Orthorhombic CoAg3 from first principles

The starting structure is that of PtAu (P-6m2), with Au replaced by Ag and Pt replaced by equal parts of Co and Ag in one ordered arrangement.

The geometry is from PBEsol (VASP, 450 eV cutoff) under symmetry constraints. Single-point runs followed with SCAN (VASP). Values from the machine-learned potential PET-OMat-S follow a separate relaxation.

Computing times, on virtual CPUs of a shared server
Method | k-points | One run
PBEsol (VASP) | 13×8×7 | 3.7 min on 1 CPU
SCAN (VASP) | 13×8×7 | 9 min on 4 CPUs
PET-OMat-S | n/a | under 1 s on 1 CPU
One run is the wall time to compute the 4-atom cell from scratch, at fixed geometry with those k-points, plus any analysis of its bands, orbitals and charges, which differs between methods.

A machine-learned potential finds that this structure, once disturbed, distorts and gains at least 8 meV per atom. The density of states is a broadened average over interpolated bands, and can be 20% or more from the value at the Fermi level itself. The Fermi velocity is from interpolated bands, which at times puts it 10 to 20% too low. Bulk CoAg3 was computed with parallel spins. At its relaxed geometry under PBEsol, the lower of two antiparallel starts ends within 15 meV per magnetic atom, so the true order is left open.

Orthorhombic, Pmm2 (No. 25), with a = 2.729 Å, b = 4.582 Å, c = 4.869 Å
Co 1a (0, 0, 0.831)
Ag 1c (1/2, 0, 0.328), 1d (1/2, 1/2, 0.998), 1b (0, 1/2, 0.510)

Formation energy (eV/atom): PBEsol gives 0.327, PET-OMat-S gives 0.311
Spin moment per atom (μB): PBEsol gives 0.42, SCAN gives 0.48
Volume per atom (Å³): PBEsol gives 15.22, PET-OMat-S gives 16.25
Bulk modulus (GPa): PET-OMat-S gives 101
Density of states at E_F (states/eV per atom): PBEsol gives 0.99, SCAN gives 0.33
Mean Fermi velocity (10⁵ m/s): PBEsol gives 2.6, SCAN gives 6.8

It has no band gap in PBEsol, and the states at the Fermi level are mainly Co d.

At 0 K, PET-OMat-S finds it unstable, with imaginary vibration in a supercell of 64 atoms (down to 76i cm⁻¹). In PBEsol it is unstable against its elements.